Computed properties of Hg2Mg3ZnS4Se2 (Pm)

Hg2Mg3ZnS4Se2 was modelled from HgZn2S2Se (R3m; itself made from ZnS by substitution) by replacing 75% of the Zn by Mg in an ordered pattern.

Our DFT code relaxed the cell in HSE06, with our DFT code's soft PAW datasets, plane waves to 420 eV, Gaussian smearing of 0.02 eV, and energies, forces and stresses corrected to twice the k-points along each axis by r2SCAN's change. A copy was also relaxed with r2SCAN (our DFT code).

Computing times, on virtual CPUs of a shared AMD EPYC server
Method | k-points | One run
HSE06 (our DFT code) | 4×3×2 | 88 s on 2 CPUs
r2SCAN (our DFT code) | 7×4×3 | 2.4 min on 1 CPU
mBJ (VASP) | 7×4×3 | not given
r2SCANh (VASP) | 4×2×2 | not given
One run is the wall time to compute the 12-atom cell from scratch, at fixed geometry with those k-points, plus any analysis of its bands, orbitals and charges, which differs between methods. Semilocal runs correct the energies, forces and stresses of HSE06 (our DFT code) for a coarse k-mesh, and a single run's time leaves them out.

Spin-orbit coupling is left out of the properties listed below, though the crystal holds Hg. The formation energy's elemental references include the S8 molecule. The HSE06 k-mesh is coarse, which can put its gap about 0.05 eV off.

The crystal is monoclinic, Pm (No. 6), with a = 7.110 Å, b = 4.100 Å, c = 10.315 Å, β = 103.3°. Its sites are S 1a (0.075, 0, 0.2505), 1b (0.591, 1/2, 0.2469), 1a (0.310, 0, 0.9342), 1b (0.812, 1/2, 0.9318); Mg 1a (0.999, 0, 0.0055), 1b (0.503, 1/2, 0.0025), 1a (0.440, 0, 0.3152); Zn 1b (0.938, 1/2, 0.3171); Se 1b (0.022, 1/2, 0.5655), 1a (0.523, 0, 0.5719); Hg 1a (0.224, 0, 0.6800), 1b (0.729, 1/2, 0.6788).

Property | Method and value
Band gap (eV) | HSE06 gives 1.43, r2SCAN gives 0.95
Formation energy (eV/atom) | HSE06 gives −0.999, r2SCAN gives −1.024
Volume per atom (Å³) | HSE06 gives 24.39, r2SCAN gives 24.30
Harmonic-mean electron mass (m_e) | r2SCAN gives 0.146

In HSE06 the gap is direct in this ordered cell. Rev-vdW-DF2+U in the program VASP disagrees on the band gap, giving 0.49 eV. PBEsol in our DFT code disagrees on the band gap, giving 0.49 eV.

At 0 K, HSE06 finds no imaginary vibration at the zone centre, though PBEsol in our DFT code finds a vibration that is very soft or unstable. Its HSE06 energy of mixing from HgZn2S2Se and HgMg2S2Se in the R3m structure is +4 meV/atom.